Computed properties of CoNi3Al2 (P4mm)

The starting structure is that of Al (Fm-3m), with 1/2 of the Al replaced by Ni and 1/6 of the Al replaced by Co in one ordered arrangement.

We optimised the atoms and lattice with plane-wave PBEsol in VASP, keeping the symmetry. We then ran r2SCAN (VASP) and LDA (GPAW) on the result. For comparison we relaxed it with the machine-learned potential MACE-MPA-0.

Computing times, on virtual CPUs of a shared Intel Xeon server
Method | k-points | One run
PBEsol (VASP) | 12×12×4 | not given
LDA (GPAW) | 12×12×4 | 3.9 min on 8 CPUs
r2SCAN (VASP) | 12×12×4 | not given
MACE-MPA-0 | n/a | under 1 s on 1 CPU
One run is the wall time to compute the 6-atom cell from scratch, at fixed geometry with those k-points, plus any analysis of its bands, orbitals and charges, which differs between methods.

The density of states is a broadened average over interpolated bands, and can be 20% or more from the value at the Fermi level itself. Bulk CoNi3Al2 was computed with parallel spins. At its relaxed geometry under PBEsol, the lower of two antiparallel starts ends within 15 meV per magnetic atom, so the true order is left open.

Property | Method and value
Formation energy (eV/atom) | PBEsol gives −0.382, MACE-MPA-0 gives −0.382
Spin moment per atom (μB) | PBEsol gives 0.10, r2SCAN gives 0.28, LDA gives 0.01
Volume per atom (Å³) | PBEsol gives 11.18, MACE-MPA-0 gives 11.60
Bulk modulus (GPa) | MACE-MPA-0 gives 157
Density of states at E_F (states/eV per atom) | PBEsol gives 1.03, r2SCAN gives 0.52, LDA gives 1.04

It has no band gap in PBEsol, and the states at the Fermi level are mainly Ni d and Co d. The force field EAM has no result, as it relaxes the parent to another structure.

At 0 K, MACE-MPA-0 finds no imaginary vibration in a supercell of 24 atoms.

The crystal is tetragonal, P4mm (No. 99), with a = 2.791 Å, c = 8.612 Å. Its sites are Al 1b (1/2, 1/2, 0.167), 1a (0, 0, 0.666); Co 1b (1/2, 1/2, 0.501); Ni 1a (0, 0, 0.003), 1a (0, 0, 0.333), 1b (1/2, 1/2, 0.831).